Crystal record: SrFe2ZrO6 (P4/mmm)

This crystal was modelled from SrFe2HfO6 (P4/mmm; itself made from LaAlO3 by substitution) by replacing Hf by Zr.

Method
PBE: plane-wave DFT, gave the structure
MACE-MPA-0: machine-learned potential, relaxed for itself
r2SCAN+rVV10: meta-GGA DFT, at the PBE geometry

Computing times, on virtual CPUs of a shared Intel Xeon (Granite Rapids) server
Method | k-points | One run
PBE | 8×8×4 | 75 s on 1 CPU
r2SCAN+rVV10 | 8×8×4 | 2.1 min on 2 CPUs
HSE06 | 4×4×2 | 4.8 min on 2 CPUs
MACE-MPA-0 | n/a | under 1 s on 1 CPU
One run is the wall time to compute the 10-atom cell from scratch, at fixed geometry with those k-points, plus any analysis of its bands, orbitals and charges, which differs between methods.

A machine-learned potential finds that this structure, once disturbed, distorts and gains at least 301 meV per atom. The density of states is a broadened average over interpolated bands, and can be 20% or more from the value at the Fermi level itself. PBE often misses the gap of magnetic compounds like this one. Bulk SrFe2ZrO6 was computed with parallel spins. At its relaxed geometry under PBE, the lower of two antiparallel starts ends about 130 meV per magnetic atom higher, and no other order was tried.

Properties
Method | Formation energy (eV/atom) | Spin moment per atom (μB) | Volume per atom (Å³) | Density of states at E_F (states/eV per atom)
PBE | −1.943 | 0.53 | 10.75 | 0.54
MACE-MPA-0 | n/a | n/a | 11.61 | n/a
r2SCAN+rVV10 | n/a | 0.74 | n/a | 0.46

It has no band gap in PBE, and the states at the Fermi level are mainly Fe d. The hybrid HSE06 in a DFT program disagrees on the spin moment per atom, giving 1.00 μB.

Stability
At 0 K, MACE-MPA-0 finds it unstable, with imaginary vibration at the zone centre (down to 218i cm⁻¹).

Structure
The crystal is tetragonal (P4/mmm). Its primitive cell in extended XYZ format, in Å:
10
Lattice="3.7692 0 0 0 3.7692 0 0 0 7.5638" pbc="T T T"
O 1.885 0 5.385
O 0 1.885 5.385
O 0 0 0
O 1.885 0 2.179
O 0 1.885 2.179
O 0 0 3.782
Fe 0 0 5.652
Fe 0 0 1.912
Sr 1.885 1.885 0
Zr 1.885 1.885 3.782